Relaxed structures: SnH4

Hydrostatic pressure was applied to SnH4. The atoms and the lattice relaxed at each pressure.

SnH4 (C2/c), relaxed in HSE06+D3 (VASP) (doubtful: two programs disagree under rVV10):
{"group": "C2/c", "cell": {"a": 9.117, "b": 4.646, "c": 9.006, "beta": 119.64}, "sites": [["H", "8f", 0.0364, 0.2784, 0.9191], ["H", "8f", 0.1719, 0.1461, 0.3045], ["Sn", "4e", 0, 0.0655, 0.75]]}

SnH4 (C2/c), relaxed in rVV10 (our DFT code) (doubtful: two programs disagree under rVV10):
{"group": "C2/c", "cell": {"a": 8.68, "b": 4.441, "c": 8.584, "beta": 119.15}, "sites": [["H", "8f", 0.0379, 0.2922, 0.4291], ["H", "8f", 0.1821, 0.1591, 0.8076], ["Sn", "4e", 0, 0.0659, 0.25]]}

SnH4 (C2/c), relaxed in r2SCAN+D3(BJ) (our DFT code) (doubtful: two programs disagree under rVV10):
{"group": "C2/c", "cell": {"a": 8.825, "b": 4.489, "c": 8.761, "beta": 119.66}, "sites": [["H", "8f", 0.0401, 0.2812, 0.4248], ["H", "8f", 0.1773, 0.1596, 0.8043], ["Sn", "4e", 0, 0.0603, 0.25]]}

SnH4 (C2/c), relaxed in LDA (GPAW):
{"group": "C2/c", "cell": {"a": 8.271, "b": 4.296, "c": 7.806, "beta": 116.52}, "sites": [["H", "8f", 0.0179, 0.3242, 0.4357], ["H", "8f", 0.188, 0.1392, 0.8236], ["Sn", "4e", 0, 0.0898, 0.25]]}

SnH4 (C2/c), relaxed in optPBE-vdW (VASP):
{"group": "C2/c", "cell": {"a": 9.176, "b": 4.622, "c": 8.911, "beta": 118.84}, "sites": [["H", "8f", 0.1188, 0.0829, 0.1932], ["H", "8f", 0.1277, 0.4852, 0.9208], ["Sn", "4e", 0, 0.2984, 0.25]]}

SnH4 (C2/c), relaxed in r2SCAN+D3(BJ)-ATM (our DFT code):
{"group": "C2/c", "cell": {"a": 8.885, "b": 4.481, "c": 8.761, "beta": 119.51}, "sites": [["H", "8f", 0.1236, 0.082, 0.1962], ["H", "8f", 0.1302, 0.4765, 0.9245], ["Sn", "4e", 0, 0.3023, 0.25]]}

SnH4 (C2/c), at 1 GPa, relaxed in HSE06+D3 (VASP) (doubtful: two programs disagree under rVV10):
{"group": "C2/c", "cell": {"a": 8.623, "b": 4.326, "c": 8.464, "beta": 119.68}, "sites": [["H", "8f", 0.1257, 0.4251, 0.193], ["H", "8f", 0.1349, 0.0314, 0.9301], ["Sn", "4e", 0, 0.1975, 0.25]]}

SnH4 (C2/c), at 1 GPa, relaxed in rVV10 (our DFT code) (doubtful: two programs disagree under rVV10):
{"group": "C2/c", "cell": {"a": 8.432, "b": 4.258, "c": 8.351, "beta": 120.32}, "sites": [["H", "8f", 0.128, 0.4249, 0.1894], ["H", "8f", 0.1427, 0.0461, 0.9358], ["Sn", "4e", 0, 0.1902, 0.25]]}

SnH4 (C2/c), at 1 GPa, relaxed in r2SCAN+D3(BJ) (our DFT code) (doubtful: two programs disagree under rVV10):
{"group": "C2/c", "cell": {"a": 8.537, "b": 4.234, "c": 8.241, "beta": 118.83}, "sites": [["H", "8f", 0.1279, 0.0597, 0.1916], ["H", "8f", 0.1338, 0.4728, 0.9335], ["Sn", "4e", 0, 0.2928, 0.25]]}

SnH4 (C2/c), at 1 GPa, relaxed in optPBE-vdW (VASP):
{"group": "C2/c", "cell": {"a": 8.741, "b": 4.368, "c": 8.475, "beta": 119.01}, "sites": [["H", "8f", 0.1246, 0.4298, 0.191], ["H", "8f", 0.1335, 0.0273, 0.9299], ["Sn", "4e", 0, 0.2018, 0.25]]}

SnH4 (C2/c), at 1 GPa, relaxed in r2SCAN+D3(BJ)-ATM (our DFT code):
{"group": "C2/c", "cell": {"a": 8.541, "b": 4.248, "c": 8.285, "beta": 119.1}, "sites": [["H", "8f", 0.1276, 0.4366, 0.1919], ["H", "8f", 0.1346, 0.0294, 0.933], ["Sn", "4e", 0, 0.2043, 0.25]]}

SnH4 (C2/c), at 2 GPa, relaxed in HSE06+D3 (VASP):
{"group": "C2/c", "cell": {"a": 8.397, "b": 4.155, "c": 8.111, "beta": 118.94}, "sites": [["H", "8f", 0.1295, 0.4442, 0.1908], ["H", "8f", 0.1359, 0.0312, 0.9362], ["Sn", "4e", 0, 0.2071, 0.25]]}

SnH4 (C2/c), at 2 GPa, relaxed in rVV10 (our DFT code):
{"group": "C2/c", "cell": {"a": 8.286, "b": 4.142, "c": 8.105, "beta": 119.76}, "sites": [["H", "8f", 0.1306, 0.4373, 0.1879], ["H", "8f", 0.1429, 0.0469, 0.94], ["Sn", "4e", 0, 0.196, 0.25]]}

SnH4 (C2/c), at 2 GPa, relaxed in r2SCAN+D3(BJ) (our DFT code):
{"group": "C2/c", "cell": {"a": 8.344, "b": 4.111, "c": 8.001, "beta": 118.65}, "sites": [["H", "8f", 0.1305, 0.05, 0.1896], ["H", "8f", 0.1363, 0.4683, 0.9383], ["Sn", "4e", 0, 0.2902, 0.25]]}

SnH4 (C2/c), at 2 GPa, relaxed in optPBE-vdW (VASP):
{"group": "C2/c", "cell": {"a": 8.508, "b": 4.22, "c": 8.199, "beta": 118.87}, "sites": [["H", "8f", 0.1281, 0.4412, 0.1894], ["H", "8f", 0.136, 0.0319, 0.9355], ["Sn", "4e", 0, 0.2053, 0.25]]}

SnH4 (C2/c), at 2 GPa, relaxed in r2SCAN+D3(BJ)-ATM (our DFT code):
{"group": "C2/c", "cell": {"a": 8.358, "b": 4.12, "c": 8.019, "beta": 118.68}, "sites": [["H", "8f", 0.1303, 0.4492, 0.1898], ["H", "8f", 0.1361, 0.0314, 0.938], ["Sn", "4e", 0, 0.2095, 0.25]]}

SnH4 (C2/c), at 3 GPa, relaxed in HSE06+D3 (VASP):
{"group": "C2/c", "cell": {"a": 8.254, "b": 4.045, "c": 7.883, "beta": 118.55}, "sites": [["H", "8f", 0.1318, 0.455, 0.1889], ["H", "8f", 0.1371, 0.033, 0.9405], ["Sn", "4e", 0, 0.2117, 0.25]]}

SnH4 (C2/c), at 3 GPa, relaxed in rVV10 (our DFT code):
{"group": "C2/c", "cell": {"a": 8.163, "b": 4.064, "c": 7.954, "beta": 119.68}, "sites": [["H", "8f", 0.1322, 0.4434, 0.1866], ["H", "8f", 0.1446, 0.0502, 0.9432], ["Sn", "4e", 0, 0.1973, 0.25]]}

SnH4 (C2/c), at 3 GPa, relaxed in r2SCAN+D3(BJ) (our DFT code):
{"group": "C2/c", "cell": {"a": 8.204, "b": 4.022, "c": 7.829, "beta": 118.52}, "sites": [["H", "8f", 0.1325, 0.4575, 0.1882], ["H", "8f", 0.1381, 0.0348, 0.9419], ["Sn", "4e", 0, 0.2119, 0.25]]}

SnH4 (C2/c), at 3 GPa, relaxed in LDA (GPAW) (doubtful: it relaxed to a cell whose proportions differ from the given one's by over 8%):
{"group": "C2/c", "cell": {"a": 7.78, "b": 4.012, "c": 7.403, "beta": 117.88}, "sites": [["H", "8f", 0.0271, 0.3379, 0.4486], ["H", "8f", 0.2004, 0.1625, 0.827], ["Sn", "4e", 0, 0.0846, 0.25]]}

SnH4 (C2/c), at 3 GPa, relaxed in optPBE-vdW (VASP):
{"group": "C2/c", "cell": {"a": 8.358, "b": 4.116, "c": 7.994, "beta": 118.58}, "sites": [["H", "8f", 0.1307, 0.4519, 0.1884], ["H", "8f", 0.137, 0.0331, 0.9395], ["Sn", "4e", 0, 0.2101, 0.25]]}

SnH4 (C2/c), at 3 GPa, relaxed in r2SCAN+D3(BJ)-ATM (our DFT code):
{"group": "C2/c", "cell": {"a": 8.218, "b": 4.031, "c": 7.845, "beta": 118.54}, "sites": [["H", "8f", 0.1324, 0.4567, 0.1884], ["H", "8f", 0.1379, 0.0344, 0.9416], ["Sn", "4e", 0, 0.2118, 0.25]]}
